Trigonal InBN2 from first principles

The starting structure is that of BAs (F-43m), with As replaced by N and half of the B replaced by In in one ordered arrangement.

How was it computed?
VASP relaxed the cell in PBE, with PBE PAW potentials (B, N, In_d), a 520 eV cutoff, Gaussian smearing of 0.02 eV. That geometry also served for G0W0@PBE (VASP). A copy was also relaxed with the machine-learned potential PET-OMat-S.

Computing times, on virtual CPUs of a shared server
Method | k-points | One run
PBE (VASP) | 10×10×10 | not given
r2SCAN (VASP) | 10×10×10 | not given
HSE06@PBE (GPAW) | 6×6×6 | 8.9 min on 2 CPUs
G0W0@PBE (VASP) | 5×5×5 | not given
PET-OMat-S | n/a | under 1 s on 1 CPU
One run is the wall time to compute the 4-atom cell from scratch, at fixed geometry with those k-points, plus any analysis of its bands, orbitals and charges, which differs between methods.

A machine-learned potential finds that this structure, once disturbed, distorts and gains at least 311 meV per atom. The G0W0@PBE gap is rough, as its k-mesh is coarse.

Where are the atoms?
Trigonal, R3m (No. 160, hexagonal axes), with a = 3.091 Å, c = 15.612 Å
B 3a (0, 0, 0.1177)
N 3a (0, 0, 0.0247), 3a (0, 0, 0.4854)
In 3a (0, 0, 0.6223)

In has 4 N at 2.09 to 2.14 Å; B has 4 N at 1.45 to 1.86 Å.

What does the calculation predict?
Band gap (eV): PBE gives 0.78, G0W0@PBE gives 1.52
Formation energy (eV/atom): PBE gives 0.192, PET-OMat-S gives 0.130
Volume per atom (Å³): PBE gives 10.77, PET-OMat-S gives 10.76
Harmonic-mean electron mass (m_e): PBE gives 0.154
Harmonic-mean hole mass (m_e): PBE gives 0.31
Highest TO phonon at Γ (cm⁻¹): PBE gives 1137, PET-OMat-S gives 1141

In PBE the gap is direct; the valence edge is mainly N p; the conduction edge is mainly N s and N p.

What is known of its stability?
At 0 K, PBE finds it unstable against strain, though PBE in the program GPAW finds no imaginary vibration at the zone centre. In PBE it is unstable against its elements.